Relaxed structures: Ga2NP

In Ga2NP, one N atom in 9 was replaced by C or S. All runs used one cell of 36 atoms, in which the atoms and the lattice relaxed.

C substituting for N in Ga2NP (P3m1), 1 in 9, relaxed in PBE (VASP):
{"group": "R3m", "cell": {"a": 10.593, "c": 17.87}, "sites": [["C", "3a", 0, 0, 0.9022], ["Ga", "3a", 0, 0, 0.1244], ["Ga", "3a", 0, 0, 0.4578], ["Ga", "3a", 0, 0, 0.7914], ["Ga", "9b", 0.217, 0.1085, 0.9335], ["Ga", "9b", 0.2213, 0.4426, 0.2665], ["Ga", "9b", 0.2221, 0.4442, 0.9332], ["Ga", "18c", 0.0012, 0.3342, 0.4586], ["N", "3a", 0, 0, 0.2354], ["N", "3a", 0, 0, 0.5683], ["N", "18c", 0.0015, 0.3335, 0.2356], ["P", "9b", 0.2214, 0.4428, 0.7349], ["P", "9b", 0.2219, 0.1109, 0.7328], ["P", "9b", 0.2219, 0.4437, 0.0675]]}

S substituting for N in Ga2NP (P3m1), 1 in 9, relaxed in PBE (VASP):
{"group": "R3m", "cell": {"a": 10.864, "c": 17.725}, "sites": [["Ga", "3a", 0, 0, 0.107], ["Ga", "3a", 0, 0, 0.4539], ["Ga", "3a", 0, 0, 0.7893], ["Ga", "9b", 0.2022, 0.4045, 0.9391], ["Ga", "9b", 0.2192, 0.1096, 0.5999], ["Ga", "9b", 0.2208, 0.1104, 0.9319], ["Ga", "18c", 0.0008, 0.3315, 0.7906], ["N", "3a", 0, 0, 0.5667], ["N", "3a", 0, 0, 0.9018], ["N", "18c", 0.0087, 0.3397, 0.569], ["P", "9b", 0.2195, 0.439, 0.7333], ["P", "9b", 0.2201, 0.4403, 0.0721], ["P", "9b", 0.2222, 0.1111, 0.7352], ["S", "3a", 0, 0, 0.2391]]}
